Relaxed structures: Ca2La4As3N2

One point defect at a time was put into Ca2La4As3N2: La-on-Ca antisite; As vacancy (8-fold site); O interstitial. The perfect cell has 33 atoms. Its lattice was held, and the atoms relaxed.

Ca2La4As3N2 (I4/mmm), relaxed in r2SCAN:
{"group": "I4/mmm", "cell": {"a": 4.866, "c": 24.136}, "sites": [["As", "2a", 0, 0, 0], ["As", "4e", 0, 0, 0.1759], ["Ca", "4e", 0, 0, 0.2982], ["La", "8g", 0, 0.5, 0.0871], ["N", "4e", 0, 0, 0.3951]]}

Ca2La4As3N2 (I4/mmm), relaxed in PBEsol:
{"group": "I4/mmm", "cell": {"a": 4.81, "c": 23.871}, "sites": [["As", "2a", 0, 0, 0], ["As", "4e", 0, 0, 0.1751], ["Ca", "4e", 0, 0, 0.2979], ["La", "8g", 0, 0.5, 0.087], ["N", "4e", 0, 0, 0.3946]]}

Ca2La4As3N2 (I4/mmm), relaxed in r2SCAN+rVV10:
{"group": "I4/mmm", "cell": {"a": 4.847, "c": 24.046}, "sites": [["As", "2a", 0, 0, 0], ["As", "4e", 0, 0, 0.1759], ["Ca", "4e", 0, 0, 0.2981], ["La", "8g", 0, 0.5, 0.0869], ["N", "4e", 0, 0, 0.3951]]}

A neutral La-on-Ca antisite in Ca2La4As3N2 (I4/mmm), 33-atom cell, relaxed in r2SCAN:
{"group": "Fmm2", "cell": {"a": 6.882, "b": 20.645, "c": 24.136}, "sites": [["As", "4a", 0, 0, 0.1768], ["As", "4a", 0, 0, 0.8255], ["As", "4a", 0, 0, 0.9979], ["As", "8c", 0, 0.1588, 0.6768], ["As", "8c", 0, 0.1678, 0.5009], ["As", "8c", 0, 0.1684, 0.3234], ["Ca", "4a", 0, 0, 0.3], ["Ca", "8c", 0, 0.154, 0.2021], ["Ca", "8c", 0, 0.1763, 0.7989], ["La", "4a", 0, 0, 0.7002], ["La", "8b", 0.25, 0.25, 0.091], ["La", "8b", 0.25, 0.25, 0.4166], ["La", "16e", 0.2481, 0.0842, 0.0822], ["La", "16e", 0.2495, 0.084, 0.9122], ["N", "4a", 0, 0, 0.3951], ["N", "4a", 0, 0, 0.6046], ["N", "8c", 0, 0.1656, 0.1056], ["N", "8c", 0, 0.1675, 0.8957]]}

A neutral La-on-Ca antisite in Ca2La4As3N2 (I4/mmm), 33-atom cell, relaxed in PBEsol:
{"group": "Fmm2", "cell": {"a": 6.802, "b": 20.407, "c": 23.871}, "sites": [["As", "4a", 0, 0, 0.1758], ["As", "4a", 0, 0, 0.8261], ["As", "4a", 0, 0, 0.9979], ["As", "8c", 0, 0.1586, 0.6761], ["As", "8c", 0, 0.1679, 0.501], ["As", "8c", 0, 0.1684, 0.3243], ["Ca", "4a", 0, 0, 0.2996], ["Ca", "8c", 0, 0.1547, 0.2023], ["Ca", "8c", 0, 0.1757, 0.7987], ["La", "4a", 0, 0, 0.7006], ["La", "8b", 0.25, 0.25, 0.0907], ["La", "8b", 0.25, 0.25, 0.4166], ["La", "16e", 0.2481, 0.084, 0.0821], ["La", "16e", 0.2499, 0.0841, 0.9125], ["N", "4a", 0, 0, 0.3947], ["N", "4a", 0, 0, 0.6048], ["N", "8c", 0, 0.1656, 0.1059], ["N", "8c", 0, 0.1674, 0.8953]]}

A neutral La-on-Ca antisite in Ca2La4As3N2 (I4/mmm), 33-atom cell, relaxed in r2SCAN+rVV10:
{"group": "Fmm2", "cell": {"a": 6.854, "b": 20.563, "c": 24.046}, "sites": [["As", "4a", 0, 0, 0.0021], ["As", "4a", 0, 0, 0.1744], ["As", "4a", 0, 0, 0.8233], ["As", "8c", 0, 0.1591, 0.3232], ["As", "8c", 0, 0.1678, 0.4991], ["As", "8c", 0, 0.1683, 0.6765], ["Ca", "4a", 0, 0, 0.7002], ["Ca", "8c", 0, 0.1548, 0.7978], ["Ca", "8c", 0, 0.1759, 0.2012], ["La", "4a", 0, 0, 0.2996], ["La", "8b", 0.25, 0.25, 0.0833], ["La", "8b", 0.25, 0.25, 0.4095], ["La", "16e", 0.2481, 0.0842, 0.9179], ["La", "16e", 0.2497, 0.084, 0.0874], ["N", "4a", 0, 0, 0.3955], ["N", "4a", 0, 0, 0.6048], ["N", "8c", 0, 0.1656, 0.8945], ["N", "8c", 0, 0.1674, 0.1043]]}

A neutral As vacancy (8-fold site) in Ca2La4As3N2 (I4/mmm), 33-atom cell, relaxed in r2SCAN:
{"group": "Fmmm", "cell": {"a": 6.882, "b": 20.645, "c": 24.136}, "sites": [["As", "8h", 0, 0.165, 0.5], ["As", "8i", 0, 0, 0.1736], ["As", "16m", 0, 0.1665, 0.3236], ["Ca", "8i", 0, 0, 0.2969], ["Ca", "16m", 0, 0.1698, 0.2011], ["La", "16j", 0.25, 0.25, 0.0846], ["La", "32p", 0.2471, 0.0843, 0.4114], ["N", "8i", 0, 0, 0.3932], ["N", "16m", 0, 0.1663, 0.1045]]}

A neutral As vacancy (8-fold site) in Ca2La4As3N2 (I4/mmm), 33-atom cell, relaxed in PBEsol:
{"group": "Fmmm", "cell": {"a": 6.802, "b": 20.407, "c": 23.871}, "sites": [["As", "8h", 0, 0.165, 0.5], ["As", "8i", 0, 0, 0.1728], ["As", "16m", 0, 0.1664, 0.3245], ["Ca", "8i", 0, 0, 0.2967], ["Ca", "16m", 0, 0.1695, 0.2013], ["La", "16j", 0.25, 0.25, 0.0845], ["La", "32p", 0.247, 0.0843, 0.4117], ["N", "8i", 0, 0, 0.3929], ["N", "16m", 0, 0.1662, 0.1049]]}

A neutral As vacancy (8-fold site) in Ca2La4As3N2 (I4/mmm), 33-atom cell, relaxed in r2SCAN+rVV10:
{"group": "Fmmm", "cell": {"a": 6.854, "b": 20.563, "c": 24.046}, "sites": [["As", "8h", 0, 0.1652, 0.5], ["As", "8i", 0, 0, 0.1737], ["As", "16m", 0, 0.1662, 0.3238], ["Ca", "8i", 0, 0, 0.297], ["Ca", "16m", 0, 0.1689, 0.2013], ["La", "16j", 0.25, 0.25, 0.0847], ["La", "32p", 0.2475, 0.0841, 0.4121], ["N", "8i", 0, 0, 0.3936], ["N", "16m", 0, 0.1663, 0.1044]]}

A neutral O interstitial in Ca2La4As3N2 (I4/mmm), 33-atom cell, relaxed in r2SCAN:
{"group": "F222", "cell": {"a": 6.882, "b": 20.645, "c": 24.136}, "sites": [["As", "4c", 0.25, 0.25, 0.25], ["As", "8h", 0.25, 0.25, 0.0748], ["As", "8i", 0.25, 0.0843, 0.75], ["As", "16k", 0.2371, 0.0896, 0.9207], ["Ca", "8h", 0.25, 0.25, 0.5474], ["Ca", "16k", 0.1948, 0.0681, 0.456], ["La", "8g", 0, 0, 0.1541], ["La", "8g", 0, 0, 0.3298], ["La", "16k", 0.0202, 0.1679, 0.663], ["La", "16k", 0.0271, 0.1651, 0.1574], ["N", "8h", 0.25, 0.25, 0.6447], ["N", "16k", 0.2395, 0.0807, 0.3555], ["O", "4b", 0, 0, 0.5]]}

A neutral O interstitial in Ca2La4As3N2 (I4/mmm), 33-atom cell, relaxed in PBEsol:
{"group": "F222", "cell": {"a": 6.802, "b": 20.407, "c": 23.871}, "sites": [["As", "4c", 0.25, 0.25, 0.25], ["As", "8h", 0.25, 0.25, 0.0754], ["As", "8i", 0.25, 0.0845, 0.75], ["As", "16k", 0.2388, 0.0887, 0.92], ["Ca", "8h", 0.25, 0.25, 0.5472], ["Ca", "16k", 0.1984, 0.0684, 0.4559], ["La", "8g", 0, 0, 0.1554], ["La", "8g", 0, 0, 0.3305], ["La", "16k", 0.0147, 0.1674, 0.6625], ["La", "16k", 0.0217, 0.1658, 0.1585], ["N", "8h", 0.25, 0.25, 0.6442], ["N", "16k", 0.2407, 0.0812, 0.3558], ["O", "4b", 0, 0, 0.5]]}

A neutral O interstitial in Ca2La4As3N2 (I4/mmm), 33-atom cell, relaxed in r2SCAN+rVV10:
{"group": "F222", "cell": {"a": 6.854, "b": 20.563, "c": 24.046}, "sites": [["As", "4c", 0.25, 0.25, 0.25], ["As", "8h", 0.25, 0.25, 0.0748], ["As", "8i", 0.25, 0.0843, 0.75], ["As", "16k", 0.2368, 0.0896, 0.9208], ["Ca", "8h", 0.25, 0.25, 0.5473], ["Ca", "16k", 0.1968, 0.0684, 0.4562], ["La", "8g", 0, 0, 0.1546], ["La", "8g", 0, 0, 0.3301], ["La", "16k", 0.018, 0.1677, 0.6629], ["La", "16k", 0.0249, 0.1654, 0.158], ["N", "8h", 0.25, 0.25, 0.6449], ["N", "16k", 0.2397, 0.0808, 0.3556], ["O", "4b", 0, 0, 0.5]]}
